Relaxed structures from a DFT study of P on N's site in Si3N4 (P31c)

They can include metastable forms and reference structures, such as a clean host or a free molecule. Learned potentials proposed many of the starting structures, and made any amorphous part.

A periodic cell (N47PSi36, charge -4), relaxed in HSE06:
84
Lattice="3.8763 -6.7139 5.6197 -7.7525 0 5.6197 -3.8763 -6.7139 -5.6197" pbc="T T T"
N -3.838 -6.738 -4.002
N -6.341 -6.622 -2.642
N -2.552 -4.606 -2.596
N -2.621 -8.803 -2.522
N -5.278 -8.982 -1.47
N -1.425 -11.139 -1.316
N -3.899 -6.618 -1.268
N -8.799 -6.485 -1.267
N -1.002 -6.383 -1.276
N -5.587 -4.352 -1.275
N -1.125 -2.624 -1.281
Si -5.499 -6.098 -1.197
Si -2.556 -5.598 -1.164
Si -3.571 -8.428 -0.956
Si -5.965 -9.655 0.023
Si -7.942 -7.316 0.01
Si -0.261 -7.299 0.026
Si -5.218 -3.251 -0.017
Si -2.297 -2.873 -0.015
Si -1.479 -9.944 0.133
P -3.686 -10.388 0.195
N -6.336 -6.692 0.205
N -2.66 -4.552 0.206
Si -2.625 -8.075 1.225
N -8.762 -7.008 1.537
N -1.04 -6.96 1.511
N -5.003 -4.048 1.529
N -1.665 -2.298 1.483
N -1.073 -10.878 1.612
Si -5.504 -7.257 1.637
Si -3.544 -5.042 1.635
Si -1.607 -0.565 1.639
Si 0.366 -11.754 1.659
N -5.761 -8.968 1.672
Si -10.281 -7.861 1.686
N -3.9 -6.692 1.656
N -7.717 -4.455 2.483
N 0.009 -4.413 2.624
N -3.927 -11.182 2.706
Si -4.116 -12.866 2.84
Si -2.318 -10.506 2.763
Si -7.971 -6.142 2.815
Si -0.256 -6.133 2.788
Si -6.142 -3.822 2.809
Si -9.064 -3.432 2.806
Si -1.364 -3.348 2.842
Si -5.263 -10.106 2.871
N -2.707 -8.832 2.936
Si 1.607 -3.776 2.934
N -6.488 -11.341 3.034
N 1.412 -6.67 3.025
N -6.327 -6.624 3.026
N -2.608 -4.583 3.014
N -6.528 -2.134 3.012
N -1.057 -6.437 4.326
N -5.036 -9.292 4.389
Si -3.538 -8.393 4.375
N -3.884 -6.703 4.45
Si 2.29 -6.11 4.432
Si -2.571 -5.584 4.435
N -5.552 -4.382 4.355
Si -6.428 -12.32 4.466
Si -5.508 -6.125 4.456
Si -7.395 -1.716 4.467
N -7.739 -8.973 5.33
N 0.011 -8.922 5.303
N -3.811 -2.269 5.37
Si -6.192 -9.598 5.639
Si -0.204 -7.221 5.606
Si -5.152 -3.276 5.655
N -2.615 -8.79 5.806
N 1.463 -6.763 5.802
N -6.332 -6.742 5.828
N -2.774 -4.595 5.818
N -6.461 -2.125 5.848
N -6.472 -11.309 5.858
N -1.024 -6.997 7.146
N -5.552 -9.017 7.171
Si -2.56 -7.82 7.241
N -5.063 -4.094 7.192
Si -5.526 -7.277 7.261
N -3.886 -6.712 7.281
Si -3.588 -4.997 7.279
N -3.848 -6.749 10.078

A periodic cell (N47PSi36, charge +4), relaxed in HSE06:
84
Lattice="3.8763 -6.7139 5.6197 -7.7525 0 5.6197 -3.8763 -6.7139 -5.6197" pbc="T T T"
N -3.87 -6.731 -3.945
N -2.616 -8.841 -2.573
N -6.321 -6.612 -2.615
N -2.582 -4.595 -2.589
Si -3.675 -8.306 -1.387
N -1.629 -11.164 -1.303
N -5.084 -9.254 -1.339
N -1.016 -6.412 -1.3
N -8.738 -6.251 -1.29
N -1.157 -2.6 -1.284
Si -5.519 -6.097 -1.165
N -5.572 -4.375 -1.239
N -3.862 -6.662 -1.146
Si -2.504 -5.555 -1.149
Si -0.771 -10.38 -0.081
Si -6.294 -9.587 -0.117
Si -7.989 -7.207 -0.017
Si -0.214 -7.231 -0.028
Si -5.211 -3.248 0.048
Si -2.299 -2.862 -0.012
N -6.315 -6.768 0.196
N -2.648 -4.553 0.219
P -3.874 -10.179 0.7
N -5.319 -9.126 1.391
N -8.8 -6.961 1.496
N -1.031 -7.033 1.498
N -5.029 -4.109 1.539
N -1.681 -2.296 1.525
N -1.127 -10.815 1.563
Si -10.29 -7.831 1.618
Si -5.462 -7.245 1.604
N -3.841 -6.705 1.628
Si -3.546 -4.973 1.631
Si -1.638 -0.569 1.623
Si 0.33 -11.77 1.735
Si -2.531 -7.756 1.809
N -3.823 -11.016 2.364
N -7.727 -4.471 2.49
N 0.02 -4.474 2.526
Si -1.347 -3.461 2.744
Si -4.081 -12.85 2.766
Si -7.962 -6.15 2.785
Si -0.215 -6.164 2.814
Si -6.166 -3.81 2.812
Si 1.596 -3.837 2.815
Si -9.058 -3.426 2.819
Si -2.168 -10.456 2.876
Si -5.282 -10.116 2.901
N -6.514 -11.273 3
N -6.324 -6.757 2.992
N 1.411 -6.713 3.008
N -2.616 -4.597 3.017
N -6.518 -2.123 3.046
N -2.595 -8.806 3.116
N -1.041 -6.416 4.324
N -5.566 -4.414 4.334
Si -6.465 -12.3 4.404
N -5.012 -9.317 4.368
N -3.873 -6.709 4.442
Si 2.243 -6.203 4.421
Si -5.504 -6.143 4.429
Si -2.559 -5.591 4.434
Si -3.532 -8.383 4.526
Si -7.433 -1.713 4.457
N -7.765 -8.906 5.273
N 0 -8.939 5.32
N -3.937 -2.19 5.304
Si -6.161 -9.483 5.645
Si -0.229 -7.259 5.606
Si -5.268 -3.286 5.612
N -6.811 -11.188 5.755
N -6.313 -6.775 5.812
N 1.416 -6.722 5.828
N -2.7 -4.543 5.795
N -2.614 -8.812 5.885
N -6.523 -2.123 5.853
N -1.032 -6.951 7.138
N -5.037 -4.079 7.145
N -5.533 -9.02 7.159
Si -3.58 -4.999 7.224
Si -2.549 -7.81 7.295
Si -5.489 -7.28 7.258
N -3.866 -6.691 7.27
N -3.861 -6.724 10.075

A periodic cell (N47PSi36, charge +4), relaxed in DD-RSH-CAM:
84
Lattice="3.8763 -6.7139 5.6197 -7.7525 0 5.6197 -3.8763 -6.7139 -5.6197" pbc="T T T"
N -3.87 -6.737 -3.951
N -2.633 -8.839 -2.593
N -6.317 -6.599 -2.627
N -2.571 -4.609 -2.596
N -5.102 -9.247 -1.357
Si -3.714 -8.293 -1.444
N -1.616 -11.166 -1.307
N -1.015 -6.416 -1.292
N -8.739 -6.256 -1.286
N -1.157 -2.602 -1.283
N -3.871 -6.66 -1.157
Si -5.525 -6.088 -1.169
Si -2.505 -5.562 -1.154
N -5.576 -4.369 -1.235
Si -0.77 -10.385 -0.075
Si -6.289 -9.593 -0.116
Si -7.984 -7.21 -0.012
Si -0.213 -7.236 -0.019
Si -2.304 -2.865 -0.016
Si -5.213 -3.244 0.051
N -6.31 -6.77 0.189
N -2.662 -4.554 0.208
P -3.869 -10.163 0.737
N -5.325 -9.128 1.398
N -8.796 -6.961 1.498
N -1.028 -7.031 1.507
N -5.029 -4.106 1.541
N -1.684 -2.301 1.52
N -1.116 -10.819 1.57
Si -10.286 -7.829 1.603
Si -5.46 -7.236 1.601
N -3.838 -6.706 1.625
Si -3.55 -4.975 1.625
Si -1.639 -0.573 1.614
Si 0.333 -11.777 1.735
Si -2.527 -7.747 1.828
N -3.819 -11.008 2.384
N -7.725 -4.473 2.511
N 0.02 -4.473 2.542
Si -1.351 -3.468 2.738
Si -4.082 -12.853 2.77
Si -7.962 -6.152 2.792
Si -0.21 -6.16 2.819
Si -6.165 -3.812 2.816
Si 1.594 -3.835 2.82
Si -9.057 -3.429 2.822
Si -2.161 -10.449 2.878
Si -5.285 -10.118 2.91
N -6.504 -11.285 2.994
N -6.318 -6.743 2.987
N 1.417 -6.699 3.002
N -2.61 -4.611 3.005
N -6.528 -2.126 3.037
N -2.596 -8.803 3.126
N -1.04 -6.416 4.325
N -5.562 -4.411 4.337
Si -6.465 -12.303 4.404
N -5.014 -9.32 4.373
N -3.874 -6.711 4.44
Si 2.248 -6.202 4.418
Si -5.502 -6.141 4.43
Si -2.561 -5.593 4.429
Si -3.533 -8.384 4.53
Si -7.433 -1.715 4.45
N -7.763 -8.911 5.297
N -0.002 -8.938 5.335
N -3.93 -2.191 5.323
Si -0.229 -7.259 5.607
Si -5.261 -3.285 5.617
Si -6.16 -9.483 5.653
N -6.818 -11.187 5.753
N -6.31 -6.784 5.808
N 1.42 -6.734 5.818
N -2.72 -4.544 5.782
N -6.511 -2.113 5.836
N -2.611 -8.805 5.884
N -1.029 -6.949 7.14
N -5.532 -9.022 7.164
Si -3.582 -4.998 7.22
N -5.037 -4.076 7.152
Si -2.549 -7.808 7.292
Si -5.488 -7.281 7.256
N -3.866 -6.69 7.266
N -3.859 -6.727 10.069

A periodic cell (N47PSi36, charge +3, net moment 1 μB), relaxed in DD-RSH-CAM:
84
Lattice="3.8763 -6.7139 5.6197 -7.7525 0 5.6197 -3.8763 -6.7139 -5.6197" pbc="T T T"
N -3.885 -6.741 -3.969
N -2.661 -8.853 -2.596
N -6.323 -6.662 -2.615
N -2.565 -4.627 -2.603
Si -3.766 -8.374 -1.403
N -1.633 -11.167 -1.299
N -1.026 -6.417 -1.269
N -8.769 -6.316 -1.268
N -1.171 -2.601 -1.305
N -3.888 -6.689 -1.191
Si -5.523 -6.108 -1.183
Si -2.539 -5.59 -1.159
N -5.557 -4.394 -1.241
Si -6.265 -9.601 -0.164
Si -0.765 -10.408 -0.065
Si -7.997 -7.217 0.016
Si -0.228 -7.237 0.006
Si -5.23 -3.258 0.034
Si -2.328 -2.872 -0.05
N -6.329 -6.741 0.2
N -2.688 -4.561 0.192
P -3.524 -9.231 0.621
N -5.18 -9.043 1.321
N -8.812 -6.967 1.526
N -1.023 -7.02 1.539
N -5.039 -4.095 1.544
N -1.692 -2.318 1.464
N -1.112 -10.821 1.579
Si -10.308 -7.84 1.621
Si -5.471 -7.182 1.608
Si -3.563 -4.965 1.624
Si -1.651 -0.592 1.614
Si 0.321 -11.784 1.736
N -3.851 -6.668 1.69
Si -2.514 -7.733 1.93
N -3.808 -11.137 2.496
N -7.727 -4.48 2.517
N 0.01 -4.471 2.535
Si -1.386 -3.473 2.695
Si -4.076 -12.858 2.796
Si -5.171 -10.176 2.849
Si -7.98 -6.155 2.814
Si -0.209 -6.151 2.829
Si -6.169 -3.812 2.824
Si 1.583 -3.833 2.82
Si -9.063 -3.438 2.806
Si -2.227 -10.504 2.869
N -6.486 -11.268 2.976
N -6.333 -6.74 3.005
N 1.416 -6.702 3.003
N -2.616 -4.634 2.993
N -6.531 -2.131 3.053
N -2.576 -8.829 3.215
N -1.359 -2.536 4.141
N -5.03 -9.318 4.337
N -1.036 -6.406 4.339
N -5.558 -4.411 4.347
Si -6.461 -12.303 4.387
Si 2.238 -6.205 4.423
Si -5.501 -6.144 4.441
Si -2.559 -5.591 4.434
N -3.872 -6.715 4.47
Si -7.443 -1.713 4.456
Si -3.546 -8.403 4.562
N -7.788 -8.913 5.307
N -0.025 -8.94 5.316
N -3.92 -2.2 5.396
Si -6.169 -9.486 5.619
Si -0.237 -7.263 5.622
Si -5.262 -3.285 5.635
N -6.821 -11.195 5.742
N -6.319 -6.788 5.814
N 1.412 -6.745 5.816
N -2.688 -4.54 5.792
N -6.519 -2.118 5.84
N -2.636 -8.832 5.921
N -5.539 -9.03 7.143
N -1.027 -6.98 7.159
Si -3.569 -4.999 7.224
N -5.042 -4.097 7.155
Si -2.546 -7.818 7.307
Si -5.489 -7.287 7.258
N -3.865 -6.694 7.273
N -3.868 -6.721 10.062

A periodic cell (N47PSi36, charge +2), relaxed in DD-RSH-CAM:
84
Lattice="3.8763 -6.7139 5.6197 -7.7525 0 5.6197 -3.8763 -6.7139 -5.6197" pbc="T T T"
N -3.875 -6.751 -3.976
N -2.668 -8.846 -2.591
N -6.325 -6.67 -2.605
N -2.552 -4.623 -2.604
N -5.228 -9.221 -1.474
Si -3.745 -8.345 -1.353
N -1.597 -11.187 -1.322
N -8.792 -6.36 -1.253
N -1.029 -6.413 -1.268
N -1.165 -2.601 -1.305
N -3.895 -6.649 -1.214
Si -5.522 -6.089 -1.182
Si -2.543 -5.577 -1.156
N -5.559 -4.372 -1.249
Si -6.22 -9.594 -0.135
Si -0.822 -10.412 -0.035
Si -7.99 -7.231 0.023
Si -0.242 -7.24 0.014
Si -5.231 -3.244 0.021
Si -2.325 -2.861 -0.046
N -6.326 -6.738 0.2
N -2.684 -4.545 0.196
P -3.412 -9.31 0.547
N -5.151 -9.05 1.322
N -8.808 -6.976 1.531
N -1.039 -7.002 1.538
N -5.036 -4.066 1.539
N -1.686 -2.311 1.466
N -1.107 -10.865 1.603
Si -10.304 -7.852 1.625
Si -5.452 -7.206 1.599
Si -3.566 -4.951 1.631
Si -1.647 -0.585 1.621
Si 0.332 -11.795 1.74
N -3.863 -6.63 1.699
Si -2.555 -7.747 1.837
N -7.724 -4.481 2.513
N 0.01 -4.465 2.544
N -3.83 -11.181 2.581
Si -1.379 -3.453 2.716
Si -4.085 -12.869 2.825
Si -5.16 -10.177 2.837
Si -7.976 -6.159 2.816
Si -0.22 -6.148 2.826
Si -6.166 -3.811 2.818
Si 1.583 -3.825 2.83
Si -9.058 -3.436 2.803
Si -2.262 -10.505 2.853
N -6.485 -11.274 2.982
N -6.333 -6.743 2.995
N 1.406 -6.711 2.999
N -2.614 -4.615 2.999
N -6.539 -2.134 3.044
N -2.617 -8.82 3.17
N -5.054 -9.304 4.334
N -1.038 -6.401 4.343
N -5.556 -4.411 4.341
Si -6.468 -12.307 4.394
Si 2.241 -6.211 4.413
Si -5.506 -6.148 4.431
Si -2.562 -5.584 4.434
Si -3.558 -8.398 4.537
N -3.877 -6.708 4.472
Si -7.434 -1.717 4.456
N -7.815 -8.924 5.33
N -0.021 -8.927 5.311
N -3.896 -2.212 5.412
Si -6.188 -9.498 5.615
Si -0.236 -7.25 5.627
Si -5.242 -3.289 5.634
N -6.823 -11.201 5.75
N -6.329 -6.791 5.807
N 1.418 -6.743 5.815
N -2.683 -4.541 5.798
N -6.503 -2.125 5.835
N -2.638 -8.818 5.9
N -5.543 -9.032 7.138
N -1.028 -6.984 7.167
Si -3.567 -4.997 7.23
N -5.047 -4.1 7.157
Si -2.551 -7.816 7.297
Si -5.496 -7.288 7.25
N -3.871 -6.694 7.271
N -3.87 -6.733 10.061

A periodic cell (N47PSi36, charge +1, net moment 1 μB), relaxed in DD-RSH-CAM:
84
Lattice="3.8763 -6.7139 5.6197 -7.7525 0 5.6197 -3.8763 -6.7139 -5.6197" pbc="T T T"
N -3.868 -6.76 -3.982
N -2.682 -8.857 -2.646
N -6.325 -6.654 -2.613
N -2.567 -4.635 -2.594
N -5.19 -9.262 -1.408
Si -3.749 -8.336 -1.42
N -1.562 -11.203 -1.349
N -8.769 -6.375 -1.277
N -1.043 -6.443 -1.257
N -1.168 -2.617 -1.288
N -3.91 -6.658 -1.213
Si -5.538 -6.095 -1.17
Si -2.552 -5.59 -1.156
N -5.581 -4.378 -1.24
Si -1.119 -10.238 0
Si -6.218 -9.579 -0.04
Si -0.226 -7.27 0.026
Si -7.981 -7.249 -0.001
Si -5.236 -3.25 0.026
Si -2.325 -2.878 -0.024
N -6.33 -6.745 0.207
N -2.696 -4.563 0.206
P -2.96 -9.158 0.358
N -5.504 -9.024 1.487
N -8.791 -7.001 1.523
N -5.044 -4.075 1.541
N -1.697 -2.318 1.497
N -1.097 -10.894 1.608
Si -10.297 -7.855 1.591
Si -5.509 -7.274 1.637
N -1.023 -6.984 1.559
Si -3.586 -4.981 1.638
Si -1.641 -0.58 1.621
Si 0.359 -11.792 1.687
N -3.896 -6.664 1.702
Si -2.542 -7.707 1.881
N -3.847 -11.15 2.51
N -7.74 -4.49 2.527
N 0.009 -4.466 2.554
Si -4.091 -12.846 2.805
Si -5.214 -10.146 2.811
Si -7.987 -6.171 2.825
Si -0.201 -6.145 2.839
Si -6.178 -3.83 2.82
Si 1.594 -3.839 2.813
Si -1.387 -3.464 2.752
Si -9.075 -3.447 2.812
Si -2.269 -10.523 2.852
N -6.479 -11.315 3.002
N -6.345 -6.709 3.025
N 1.419 -6.717 3.01
N -2.623 -4.635 3.003
N -6.547 -2.149 3.033
N -2.619 -8.831 3.158
N -5.044 -9.334 4.35
N -1.035 -6.404 4.348
N -5.555 -4.415 4.34
Si -6.442 -12.311 4.428
Si 2.273 -6.205 4.415
Si -5.511 -6.147 4.446
Si -7.434 -1.727 4.448
Si -3.574 -8.419 4.531
N -3.878 -6.72 4.476
Si -2.567 -5.588 4.453
N -0.017 -8.939 5.319
N -3.903 -2.221 5.34
N -7.764 -8.957 5.352
Si -6.174 -9.593 5.633
Si -0.229 -7.258 5.626
Si -5.226 -3.288 5.615
N -6.645 -11.275 5.806
N -6.331 -6.768 5.828
N 1.426 -6.749 5.81
N -2.684 -4.55 5.814
N -6.499 -2.137 5.816
N -2.635 -8.82 5.893
N -5.037 -4.1 7.144
N -5.542 -9.042 7.15
N -1.026 -6.993 7.159
Si -3.561 -5.007 7.249
Si -2.551 -7.823 7.294
Si -5.498 -7.304 7.253
N -3.873 -6.707 7.273
N -3.852 -6.749 10.069

A periodic cell (N47PSi36), relaxed in DD-RSH-CAM:
84
Lattice="3.8763 -6.7139 5.6197 -7.7525 0 5.6197 -3.8763 -6.7139 -5.6197" pbc="T T T"
N -3.863 -6.743 -3.992
N -2.69 -8.854 -2.66
N -6.324 -6.648 -2.618
N -2.564 -4.63 -2.597
N -1.537 -11.18 -1.357
N -5.206 -9.227 -1.414
Si -3.701 -8.354 -1.364
N -8.776 -6.4 -1.276
N -1.034 -6.436 -1.261
N -5.569 -4.375 -1.255
N -1.163 -2.617 -1.288
N -3.9 -6.66 -1.22
Si -5.525 -6.097 -1.177
Si -2.55 -5.593 -1.162
Si -1.171 -10.144 -0.012
Si -6.215 -9.569 -0.03
Si -7.976 -7.255 -0.002
Si -0.223 -7.279 0.022
Si -5.231 -3.251 0.013
Si -2.319 -2.879 -0.022
N -6.327 -6.742 0.202
N -2.691 -4.565 0.204
P -3.042 -9.279 0.388
N -5.634 -9.017 1.542
N -8.783 -7.006 1.525
N -5.037 -4.078 1.534
N -1.691 -2.31 1.492
N -1.083 -10.868 1.589
Si -10.3 -7.848 1.592
Si -5.519 -7.285 1.642
N -1.018 -6.986 1.552
Si -3.581 -5 1.634
Si -1.633 -0.571 1.621
Si 0.363 -11.771 1.671
N -3.895 -6.684 1.69
Si -2.542 -7.766 1.798
N -7.737 -4.484 2.52
N -3.863 -11.157 2.567
N 0.007 -4.458 2.561
Si -4.093 -12.842 2.817
Si -2.275 -10.511 2.828
Si -5.23 -10.138 2.818
Si -7.983 -6.166 2.824
Si -0.207 -6.143 2.832
Si -6.173 -3.828 2.813
Si 1.595 -3.828 2.814
Si -9.073 -3.443 2.811
Si -1.386 -3.443 2.765
N -6.482 -11.324 3.011
N -6.338 -6.683 3.027
N 1.423 -6.704 3.012
N -2.62 -4.63 2.999
N -6.546 -2.146 3.027
N -2.592 -8.817 3.157
N -5.555 -4.406 4.338
Si -6.434 -12.312 4.436
N -5.028 -9.321 4.352
N -1.028 -6.396 4.351
Si 2.278 -6.176 4.417
Si -5.506 -6.139 4.449
Si -2.562 -5.582 4.448
Si -7.433 -1.72 4.444
Si -3.555 -8.41 4.513
N -3.874 -6.71 4.476
N -7.718 -8.956 5.338
N -0.01 -8.934 5.321
N -3.906 -2.222 5.319
Si -6.15 -9.599 5.633
Si -0.221 -7.25 5.626
Si -5.225 -3.28 5.611
N -6.577 -11.286 5.82
N -6.328 -6.751 5.832
N 1.432 -6.738 5.809
N -2.682 -4.547 5.813
N -6.499 -2.129 5.811
N -2.627 -8.815 5.888
N -5.037 -4.095 7.138
N -5.533 -9.033 7.155
N -1.021 -6.99 7.16
Si -2.548 -7.818 7.288
Si -5.496 -7.294 7.253
N -3.87 -6.701 7.272
Si -3.557 -4.998 7.251
N -3.852 -6.743 10.069

A periodic cell (N47PSi36, charge -1, net moment 1 μB), relaxed in DD-RSH-CAM:
84
Lattice="3.8763 -6.7139 5.6197 -7.7525 0 5.6197 -3.8763 -6.7139 -5.6197" pbc="T T T"
N -3.797 -6.708 -4.053
N -2.606 -8.852 -2.689
N -6.34 -6.619 -2.598
N -2.568 -4.607 -2.616
Si -3.87 -8.277 -1.614
N -1.544 -11.194 -1.351
N -8.774 -6.392 -1.288
N -1.034 -6.414 -1.274
N -5.608 -4.334 -1.273
N -1.159 -2.615 -1.301
N -3.926 -6.588 -1.212
Si -5.541 -6.049 -1.176
Si -2.561 -5.581 -1.182
Si -1.219 -10.108 -0.034
Si -6.229 -9.607 -0.018
Si -7.965 -7.252 -0.019
Si -0.238 -7.273 0.013
Si -5.236 -3.232 -0.005
Si -2.328 -2.879 -0.04
P -3.053 -9.142 0.239
N -6.331 -6.722 0.199
N -2.697 -4.562 0.185
N -5.661 -9.016 1.54
N -8.754 -6.995 1.506
N -5.037 -4.066 1.517
N -1.721 -2.377 1.48
Si 0.364 -11.745 1.639
N -1.092 -10.838 1.562
Si -10.263 -7.84 1.571
Si -5.527 -7.286 1.629
N -1.015 -6.977 1.553
Si -3.587 -5.004 1.612
Si -2.555 -7.754 1.748
N -3.916 -6.677 1.682
Si -1.525 -0.668 1.775
N -3.879 -11.143 2.526
N -7.734 -4.477 2.506
N 0.016 -4.467 2.561
Si -4.091 -12.829 2.803
Si -2.293 -10.492 2.786
Si -5.241 -10.133 2.801
Si -7.979 -6.16 2.814
Si -0.199 -6.147 2.843
Si -6.17 -3.826 2.8
Si 1.601 -3.823 2.817
Si -1.405 -3.486 2.761
Si -9.071 -3.437 2.797
N -6.488 -11.324 3.003
N -6.338 -6.68 3.022
N 1.427 -6.715 3.033
N -2.623 -4.683 2.982
N -6.544 -2.145 3.011
N -2.613 -8.803 3.112
N -1.377 -2.627 4.231
N -5.03 -9.316 4.335
N -5.555 -4.407 4.326
Si -6.433 -12.306 4.433
N -1.006 -6.393 4.371
Si -5.508 -6.141 4.445
Si -2.555 -5.601 4.449
Si -7.43 -1.715 4.431
Si -3.558 -8.409 4.485
N -3.878 -6.716 4.472
Si 2.279 -6.192 4.463
N -7.722 -8.948 5.324
N -0.014 -8.927 5.299
N -3.91 -2.227 5.326
Si -6.156 -9.586 5.616
Si -0.172 -7.244 5.648
Si -5.227 -3.286 5.608
N -6.551 -11.267 5.804
N -6.333 -6.748 5.83
N -2.709 -4.576 5.819
N -6.492 -2.126 5.789
N -2.635 -8.806 5.869
N 1.487 -6.787 5.871
N -5.534 -9.026 7.141
N -5.047 -4.118 7.128
N -1.02 -6.993 7.158
Si -2.548 -7.816 7.272
Si -5.506 -7.291 7.259
N -3.877 -6.712 7.271
Si -3.573 -5.014 7.254
N -3.842 -6.741 10.051

A periodic cell (N47PSi36, charge -2), relaxed in DD-RSH-CAM:
84
Lattice="3.8763 -6.7139 5.6197 -7.7525 0 5.6197 -3.8763 -6.7139 -5.6197" pbc="T T T"
N -3.746 -6.695 -4.084
Si -5.257 -7.515 -3.599
N -2.555 -8.845 -2.678
N -6.344 -6.596 -2.565
N -2.565 -4.601 -2.61
Si -3.982 -8.236 -1.762
N -1.542 -11.198 -1.335
N -8.769 -6.393 -1.281
N -1.027 -6.405 -1.266
N -5.63 -4.314 -1.261
N -1.156 -2.618 -1.286
N -3.934 -6.561 -1.183
Si -5.543 -6.023 -1.152
Si -2.566 -5.583 -1.176
Si -1.244 -10.096 -0.024
Si -6.226 -9.637 0.004
Si -7.949 -7.254 -0.017
Si -0.252 -7.281 0.025
Si -5.24 -3.222 0.003
Si -2.343 -2.871 -0.029
P -3.046 -9.06 0.179
N -6.326 -6.715 0.219
N -2.706 -4.561 0.186
N -8.721 -6.996 1.511
N -5.036 -4.062 1.526
N -1.774 -2.431 1.501
Si 0.37 -11.746 1.638
N -1.087 -10.829 1.569
N -5.672 -9.023 1.559
Si -10.228 -7.837 1.581
Si -5.525 -7.293 1.639
N -1.009 -6.973 1.572
Si -3.588 -5.011 1.612
Si -2.553 -7.755 1.742
N -3.922 -6.68 1.7
N -3.884 -11.14 2.52
N -7.727 -4.475 2.517
N 0.025 -4.472 2.567
Si -4.079 -12.83 2.805
Si -2.298 -10.488 2.781
Si -5.243 -10.138 2.812
Si -7.971 -6.158 2.825
Si -6.166 -3.824 2.812
Si 1.605 -3.812 2.839
Si -1.416 -3.523 2.78
Si -9.068 -3.436 2.811
Si -0.189 -6.149 2.863
N -6.49 -11.327 3.016
N -6.333 -6.682 3.036
N 1.434 -6.717 3.044
N -2.629 -4.721 2.99
N -6.542 -2.146 3.023
N -2.619 -8.801 3.114
N -5.03 -9.319 4.344
N -5.551 -4.41 4.338
N -1.362 -2.73 4.283
Si -6.43 -12.31 4.447
N -1.003 -6.397 4.389
Si -7.43 -1.71 4.446
Si -3.557 -8.414 4.491
N -3.882 -6.725 4.489
Si 2.27 -6.203 4.503
Si -5.508 -6.146 4.46
Si -2.552 -5.618 4.464
N -7.719 -8.953 5.336
N -0.025 -8.924 5.293
N -3.901 -2.234 5.34
Si -6.155 -9.586 5.626
Si -5.222 -3.289 5.623
Si -0.134 -7.237 5.667
N -6.533 -11.263 5.812
N -6.338 -6.755 5.84
N -2.726 -4.599 5.838
N -6.48 -2.125 5.795
N -2.644 -8.808 5.882
N 1.499 -6.804 5.887
N -5.05 -4.127 7.14
N -5.53 -9.028 7.153
N -1.017 -6.999 7.17
Si -2.544 -7.816 7.283
Si -5.509 -7.293 7.273
N -3.879 -6.72 7.283
Si -3.582 -5.025 7.273
N -3.839 -6.741 10.049

A periodic cell (N47PSi36, charge -3, net moment 1 μB), relaxed in DD-RSH-CAM:
84
Lattice="3.8763 -6.7139 5.6197 -7.7525 0 5.6197 -3.8763 -6.7139 -5.6197" pbc="T T T"
N -3.85 -6.733 -4
N -2.635 -8.812 -2.573
N -6.339 -6.631 -2.636
N -2.558 -4.624 -2.599
N -5.279 -9.047 -1.47
N -1.474 -11.134 -1.308
N -3.899 -6.647 -1.251
N -8.792 -6.46 -1.268
N -0.988 -6.378 -1.285
N -5.574 -4.374 -1.259
N -1.14 -2.629 -1.285
Si -5.51 -6.113 -1.192
Si -2.542 -5.615 -1.167
Si -3.561 -8.384 -1.092
Si -6.081 -9.625 -0.007
Si -7.956 -7.301 0.006
Si -0.295 -7.302 0.037
Si -5.219 -3.263 0.002
Si -2.304 -2.889 -0.017
Si -1.433 -9.942 0.122
N -6.332 -6.731 0.199
N -2.673 -4.569 0.196
P -3.619 -10.027 0.329
Si -2.53 -8.017 1.333
N -8.765 -7.006 1.531
N -5.008 -4.087 1.533
N -1.673 -2.303 1.477
N -1.085 -10.863 1.612
N -5.768 -8.996 1.646
Si -5.503 -7.285 1.635
N -1.003 -6.938 1.56
N -3.879 -6.75 1.612
Si -3.545 -5.073 1.621
Si -1.617 -0.566 1.632
Si 0.355 -11.748 1.656
Si -10.288 -7.848 1.652
N -7.722 -4.458 2.487
N 0.012 -4.406 2.64
N -3.904 -11.174 2.673
Si -4.111 -12.858 2.837
Si -2.298 -10.497 2.806
Si -7.962 -6.142 2.808
Si -0.224 -6.116 2.828
Si -6.149 -3.832 2.81
Si -9.073 -3.442 2.804
Si -1.382 -3.376 2.817
Si -5.263 -10.123 2.863
Si 1.611 -3.787 2.906
N -6.486 -11.351 3.023
N -2.638 -8.821 3.012
N 1.433 -6.661 3.025
N -6.314 -6.628 3.009
N -2.609 -4.619 2.995
N -6.537 -2.144 3.014
N -5.033 -9.303 4.377
Si -3.53 -8.403 4.405
N -3.88 -6.71 4.445
N -1.031 -6.403 4.361
Si 2.29 -6.111 4.434
Si -2.567 -5.592 4.432
N -5.562 -4.396 4.355
Si -6.431 -12.319 4.461
Si -5.512 -6.139 4.457
Si -7.412 -1.718 4.456
N -7.745 -8.972 5.335
N 0.007 -8.935 5.325
N -3.856 -2.259 5.355
Si -6.189 -9.597 5.635
Si -0.209 -7.24 5.622
Si -5.187 -3.281 5.644
N -6.501 -11.303 5.847
N -2.611 -8.802 5.831
N -6.34 -6.767 5.819
N 1.445 -6.737 5.811
N -2.761 -4.582 5.804
N -6.474 -2.12 5.833
N -5.558 -9.024 7.168
N -1.024 -7 7.157
N -5.055 -4.095 7.178
Si -2.559 -7.824 7.254
Si -5.527 -7.282 7.253
N -3.885 -6.715 7.27
Si -3.581 -5.004 7.265
N -3.851 -6.747 10.078
